Relaxed structures: Cd7HgS7Se

One point defect at a time was put into Cd7HgS7Se: S vacancy (site 4 of 5); Cd vacancy (site 2 of 5); Cd interstitial. The perfect cell has 32 atoms. Its lattice was held, and the atoms relaxed.

Cd7HgS7Se (Cm), relaxed in r2SCAN+D3(BJ)-ATM:
{"group": "Cm", "cell": {"a": 13.581, "b": 8.342, "c": 9.915, "beta": 133.21}, "sites": [["Cd", "2a", 0.0829, 0.5, 0.1759], ["Cd", "2a", 0.0854, 0, 0.1667], ["Cd", "2a", 0.1673, 0, 0.8328], ["Cd", "4b", 0.3297, 0.2569, 0.6617], ["Cd", "4b", 0.415, 0.2512, 0.3327], ["Hg", "2a", 0.1736, 0.5, 0.8361], ["S", "2a", 0.3921, 0, 0.1681], ["S", "2a", 0.4005, 0.5, 0.1717], ["S", "2a", 0.4797, 0.5, 0.8337], ["S", "4b", 0.1438, 0.2482, 0.6636], ["S", "4b", 0.2276, 0.2508, 0.3321], ["Se", "2a", 0.4779, 0, 0.8348]]}

A neutral S vacancy (site 4 of 5) in Cd7HgS7Se (Cm), 32-atom cell, relaxed in r2SCAN:
31
Lattice="0 8.3768 0 0.0003 -4.1884 7.2559 13.6306 0 0.0005" pbc="T T T"
Cd 13.477 7.721 0.827
S 11.073 -0.078 1.178
S 11.231 4.123 1.249
Cd 6.769 4.188 1.226
Cd 6.666 0.057 1.32
S 4.08 0.213 1.342
S 4.201 4.212 1.301
Cd 0.246 3.804 1.621
S 7.684 2.114 2.429
Cd 10.239 2.066 2.395
Cd 10.204 6.198 2.391
S 7.63 6.309 2.405
Cd 3.452 6.376 2.444
Cd 2.885 2.304 2.537
S 0.877 6.207 2.492
Cd 0.285 2.263 4.284
S 11.283 2.041 4.733
S 11.041 -2.093 4.812
Cd 6.862 -1.978 4.839
Cd 6.73 2.048 4.797
S 4.172 2.168 4.817
S 4.294 -2.028 4.865
Cd 13.59 -2.004 4.889
Hg 10.274 4.078 5.932
S 0.89 4.22 5.946
Hg 3.368 0.04 6.093
Cd 10.347 0.027 6.08
S 7.737 0.069 6.091
Se 7.611 4.19 6.086
Cd 3.48 4.262 6.119
Se 0.729 0.174 6.153

A neutral S vacancy (site 4 of 5) in Cd7HgS7Se (Cm), 32-atom cell, relaxed in PBEsol:
31
Lattice="0 8.2967 0 0 -4.1483 7.186 13.5192 0 0" pbc="T T T"
Cd 13.376 7.668 0.832
S 10.981 -0.079 1.168
Cd 6.709 4.146 1.213
S 11.145 4.078 1.234
Cd 6.605 0.053 1.304
S 4.042 0.217 1.333
S 4.161 4.17 1.286
Cd 0.245 3.769 1.607
Cd 10.15 2.047 2.375
S 7.619 2.091 2.401
Cd 10.122 6.133 2.364
S 7.57 6.246 2.377
Cd 3.425 6.316 2.42
Cd 2.845 2.289 2.516
S 0.875 6.144 2.469
Cd 0.28 2.244 4.248
Cd 6.671 2.027 4.746
S 11.195 2.019 4.687
S 10.952 -2.078 4.763
S 4.26 -2.007 4.82
Cd 6.805 -1.963 4.789
Cd 13.479 -1.985 4.84
S 4.133 2.146 4.768
Hg 10.202 4.039 5.883
S 0.889 4.18 5.887
Hg 3.343 0.044 6.033
Cd 10.259 0.024 6.018
S 7.673 0.067 6.03
Se 7.555 4.146 6.025
Se 0.719 0.176 6.095
Cd 3.454 4.222 6.061

A neutral S vacancy (site 4 of 5) in Cd7HgS7Se (Cm), 32-atom cell, relaxed in r2SCAN+D3(BJ)-ATM:
31
Lattice="0 8.3421 0 0.0005 -4.1711 7.2262 13.5806 0 0.0009" pbc="T T T"
Cd 13.437 7.688 0.823
S 11.039 -0.075 1.175
S 11.198 4.107 1.246
Cd 6.74 4.169 1.222
Cd 6.633 0.058 1.316
S 4.057 0.216 1.338
S 4.182 4.187 1.299
Cd 0.248 3.777 1.616
S 7.658 2.105 2.419
Cd 10.202 2.057 2.385
Cd 10.168 6.174 2.379
Cd 3.441 6.347 2.435
S 7.603 6.284 2.393
Cd 2.848 2.288 2.522
S 0.876 6.176 2.486
Cd 0.286 2.25 4.26
S 11.249 2.033 4.714
S 10.996 -2.084 4.794
S 4.284 -2.018 4.846
Cd 6.844 -1.967 4.82
Cd 6.7 2.039 4.775
S 4.152 2.158 4.788
Cd 13.537 -1.989 4.873
Hg 10.237 4.058 5.911
S 0.89 4.204 5.916
Hg 3.358 0.042 6.069
Cd 10.312 0.031 6.058
S 7.713 0.073 6.069
Se 0.724 0.182 6.134
Cd 3.471 4.244 6.09
Se 7.582 4.171 6.063

A neutral Cd vacancy (site 2 of 5) in Cd7HgS7Se (Cm), 32-atom cell, spin-polarized, relaxed in r2SCAN:
31
Lattice="0 8.3768 0 0.0003 -4.1884 7.2559 13.6306 0 0.0005" pbc="T T T"
Cd 0.062 0 1.14
S 11.105 0 1.243
S 4.247 4.188 1.199
Cd 6.805 4.188 1.21
S 11.039 4.188 1.216
S 4.208 0 1.308
Cd 6.713 0 1.291
Cd 13.608 4.188 1.27
S 0.819 2.091 2.423
Cd 3.384 2.107 2.42
S 7.662 2.094 2.414
Cd 10.22 2.089 2.42
S 0.819 6.286 2.423
Cd 3.384 6.27 2.42
S 7.662 6.282 2.414
Cd 10.22 6.287 2.42
Cd 0.021 -2.214 4.847
S 4.224 -2.139 4.816
S 11.078 -2.085 4.828
Cd 6.735 -2.029 4.794
Cd 6.735 2.029 4.794
S 4.224 2.139 4.816
S 11.078 2.085 4.828
Cd 0.021 2.214 4.847
Hg 3.558 0 5.935
Se 0.849 0 6.041
S 7.662 0 6.045
Cd 10.231 0 6.045
S 0.938 4.188 6.055
Se 7.62 4.188 6.058
Hg 10.268 4.188 6.074

A neutral Cd vacancy (site 2 of 5) in Cd7HgS7Se (Cm), 32-atom cell, spin-polarized, relaxed in PBEsol (doubtful):
31
Lattice="0 8.2967 0 0 -4.1483 7.186 13.5192 0 0" pbc="T T T"
Cd 0.066 0 1.11
S 4.143 0 1.188
S 11.02 0 1.23
S 4.197 4.148 1.207
Cd 6.73 4.148 1.2
S 10.961 4.148 1.207
Cd 6.611 0 1.282
Cd 13.515 4.148 1.266
Cd 3.39 2.038 2.414
S 0.832 2.063 2.401
S 7.589 2.07 2.39
Cd 10.126 2.068 2.392
S 0.832 6.234 2.401
S 7.589 6.226 2.39
Cd 10.126 6.229 2.392
Cd 3.39 6.258 2.414
Cd 6.657 -2.012 4.749
Cd 6.657 2.012 4.749
Cd 0.013 -2.206 4.799
S 4.178 -2.142 4.802
S 10.986 -2.062 4.777
S 4.178 2.142 4.802
S 10.986 2.062 4.777
Cd 0.013 2.206 4.799
Hg 3.54 0 5.888
Se 0.853 0 5.979
S 7.595 0 5.988
Cd 10.143 0 5.992
S 0.982 4.148 5.987
Se 7.569 4.148 6.004
Hg 10.195 4.148 6.014

A neutral Cd interstitial in Cd7HgS7Se (Cm), 32-atom cell, relaxed in r2SCAN:
33
Lattice="0 8.3768 0 0.0003 -4.1884 7.2559 13.6306 0 0.0005" pbc="T T T"
S 4.284 0.044 1.171
Cd 0.086 0.08 1.187
Cd 6.835 0.06 1.206
S 11.196 0.092 1.213
S 4.351 4.249 1.214
Cd 6.902 4.247 1.17
S 11.143 4.189 1.233
Cd 0.025 4.199 1.276
S 0.873 6.332 2.343
Cd 3.409 6.334 2.325
S 0.98 2.137 2.376
Cd 3.51 2.144 2.376
S 7.716 2.147 2.371
Cd 10.271 2.125 2.387
Cd 10.301 6.34 2.453
S 7.596 6.354 2.526
Cd 6.449 -1.93 4.744
Cd 0.054 2.214 4.723
S 11.168 2.159 4.746
Cd 0.158 -2.092 4.76
S 3.986 -2.025 4.793
S 11.206 -2.02 4.792
Cd 6.879 2.122 4.774
S 4.331 2.18 4.786
S 7.615 -0.065 5.93
Se 7.621 4.432 5.909
Cd 10.353 0.011 6
Se 0.837 0.085 6.038
S 0.885 4.223 6.024
Cd 3.434 4.209 6.031
Cd 10.406 4.308 5.993
Hg 3.472 0.161 6.083
Hg 8.955 2.161 7.213

A neutral Cd interstitial in Cd7HgS7Se (Cm), 32-atom cell, relaxed in PBEsol:
33
Lattice="0 8.2967 0 0 -4.1483 7.186 13.5192 0 0" pbc="T T T"
S 4.258 0.044 1.161
Cd 0.078 0.079 1.175
Cd 6.788 0.054 1.193
S 11.097 0.085 1.197
S 4.324 4.208 1.203
Cd 6.854 4.206 1.159
S 11.043 4.157 1.216
Cd 0.015 4.157 1.265
S 7.657 2.124 2.348
S 0.867 6.271 2.317
Cd 3.381 6.272 2.295
S 0.973 2.115 2.353
Cd 3.482 2.124 2.355
Cd 10.187 2.106 2.363
Cd 10.214 6.28 2.432
S 7.545 6.29 2.508
Cd 0.163 -2.073 4.714
S 3.934 -2.004 4.748
S 11.125 -2 4.745
Cd 6.373 -1.906 4.693
Cd 6.834 2.101 4.732
S 11.069 2.138 4.707
Cd 0.045 2.194 4.676
S 4.307 2.158 4.741
Se 7.567 4.4 5.847
S 7.564 -0.073 5.872
Cd 10.263 0.008 5.939
Cd 10.317 4.271 5.933
Se 0.833 0.087 5.982
Hg 3.449 0.163 6.027
S 0.882 4.18 5.968
Cd 3.408 4.162 5.976
Hg 8.855 2.143 7.142

A neutral Cd interstitial in Cd7HgS7Se (Cm), 32-atom cell, relaxed in r2SCAN+D3(BJ)-ATM:
33
Lattice="0 8.3421 0 0.0005 -4.1711 7.2262 13.5806 0 0.0009" pbc="T T T"
S 4.275 0.04 1.164
Cd 0.084 0.08 1.183
Cd 6.817 0.056 1.196
S 11.153 0.088 1.209
S 4.346 4.23 1.212
Cd 6.889 4.231 1.163
S 11.095 4.173 1.229
Cd 0.017 4.177 1.273
S 0.87 6.303 2.328
Cd 3.397 6.305 2.31
S 0.983 2.127 2.365
Cd 3.504 2.132 2.365
S 7.687 2.136 2.36
Cd 10.229 2.113 2.378
S 7.569 6.328 2.526
Cd 10.258 6.314 2.45
Cd 0.171 -2.085 4.739
Cd 6.398 -1.917 4.723
S 11.123 2.15 4.729
Cd 0.049 2.204 4.7
S 3.946 -2.011 4.777
S 11.178 -2.01 4.773
Cd 6.865 2.114 4.758
S 4.324 2.171 4.765
S 7.592 -0.073 5.9
Se 7.595 4.427 5.877
Cd 10.312 0.007 5.975
Se 0.831 0.087 6.016
S 0.882 4.2 6.001
Cd 3.423 4.187 6.006
Cd 10.368 4.296 5.967
Hg 3.456 0.174 6.069
Hg 8.915 2.156 7.184
